Orthorhombic La4CrWO12 from first principles

This crystal was modelled from La2MoO6 (I-42m) by replacing Mo by Cr, then replacing 50% of the Cr by W in an ordered pattern.

Method
PBEsol: plane-wave DFT (Quantum ESPRESSO), gave the structure
r2SCANh: hybrid DFT (VASP), at the PBEsol geometry
PET-MAD-S 1.6: machine-learned potential, relaxed for itself

Computing times, on virtual CPUs of a shared server
Method | k-points | One run
PBEsol (Quantum ESPRESSO) | 3×3×3 | 4.1 min on 8 CPUs
r2SCAN (VASP) | 3×3×3 | not given
r2SCANh (VASP) | 2×2×2 | not given
PET-MAD-S 1.6 | n/a | under 1 s on 1 CPU
One run is the wall time to compute the 18-atom cell from scratch, at fixed geometry with those k-points, plus any analysis of its bands, orbitals and charges, which differs between methods.

A machine-learned potential finds that this structure, once disturbed, distorts and gains at least 14 meV per atom. The properties listed below are for a state with no moment on Cr. Spin-orbit coupling is left out of the properties listed below, though the crystal holds W.

Structure
data_La4CrWO12
_symmetry_space_group_name_H-M 'Amm2'
_symmetry_Int_Tables_number 38
_cell_length_a 6.01
_cell_length_b 6.013
_cell_length_c 15.886
_cell_angle_alpha 90
_cell_angle_beta 90
_cell_angle_gamma 90
loop_
_atom_site_label
_atom_site_fract_x
_atom_site_fract_y
_atom_site_fract_z
O1 0 0.2354 0.0678
O2 0.5 0.2801 0.0622
O3 0.2799 0 0.4384
O4 0.2352 0 0.9318
O5 0.2501 0.246 0.25
W1 0 0 0.9999
Cr1 0.5 0 0.5002
La1 0 0 0.68
La2 0.5 0 0.1773
La3 0 0 0.3227
La4 0.5 0 0.8198

Stability
At 0 K, PET-MAD-S 1.6 finds it unstable, with imaginary vibration at the zone centre (down to 87i cm⁻¹).

Properties
Property | Method and value
Band gap (eV) | PBEsol gives 2.52, r2SCANh gives 3.39
Formation energy (eV/atom) | PBEsol gives −2.898
Volume per atom (Å³) | PBEsol gives 15.95, PET-MAD-S 1.6 gives 16.14

In PBEsol the gap is indirect; the valence edge is mainly O p; the conduction edge is mainly Cr d and O p.